Computed properties of Ti3Mn (Pm-3m)

Ti3Mn was modelled from Be3Mn (Pm-3m) by replacing Be by Ni, then replacing Ni by Ti.

Our DFT code relaxed the cell in PBEsol, with our DFT code's soft PAW datasets, plane waves to 420 eV, Gaussian smearing of 0.1 eV. That geometry also served for all-electron LDA (FLEUR). A copy was also relaxed with the machine-learned potential SevenNet-0.

Computing times, on virtual CPUs of a shared Intel Xeon (Granite Rapids) server
Method | k-points | One run
PBEsol (our DFT code) | 11×11×11 | 56 s on 1 CPU
LDA (FLEUR) | 11×11×11 | not given
r2SCAN (VASP) | 11×11×11 | not given
SevenNet-0 | n/a | under 1 s on 1 CPU
One run is the wall time to compute the 4-atom cell from scratch, at fixed geometry with those k-points, plus any analysis of its bands, orbitals and charges, which differs between methods.

A machine-learned potential finds that this structure, once disturbed, distorts and gains at least 150 meV per atom. The formation energy's elemental references include antiferromagnetic fcc Mn. The density of states is a broadened average over interpolated bands, and can be 20% or more from the value at the Fermi level itself. Bulk Ti3Mn was computed with parallel spins. At its relaxed geometry under PBEsol, the lower of two antiparallel starts ends within 15 meV per magnetic atom, so the true order is left open.

data_Ti3Mn
_symmetry_space_group_name_H-M 'Pm-3m'
_symmetry_Int_Tables_number 221
_cell_length_a 3.932
_cell_length_b 3.932
_cell_length_c 3.932
_cell_angle_alpha 90
_cell_angle_beta 90
_cell_angle_gamma 90
loop_
_atom_site_label
_atom_site_fract_x
_atom_site_fract_y
_atom_site_fract_z
Ti1 0 0.5 0.5
Mn1 0 0 0

Property | Method and value
Formation energy (eV/atom) | PBEsol gives 0.095, SevenNet-0 gives −0.047
Spin moment per atom (μB) | PBEsol gives 0.44, LDA gives 0.35
Volume per atom (Å³) | PBEsol gives 15.19, SevenNet-0 gives 15.31
Density of states at E_F (states/eV per atom) | PBEsol gives 1.67, LDA gives 1.76
Highest phonon at Γ (cm⁻¹) | PBEsol gives 294, SevenNet-0 gives 190

It has no band gap in PBEsol, and the states at the Fermi level are mainly Ti d and Mn d.

At 0 K, PBEsol finds it unstable against strain. In PBEsol it is unstable against its elements.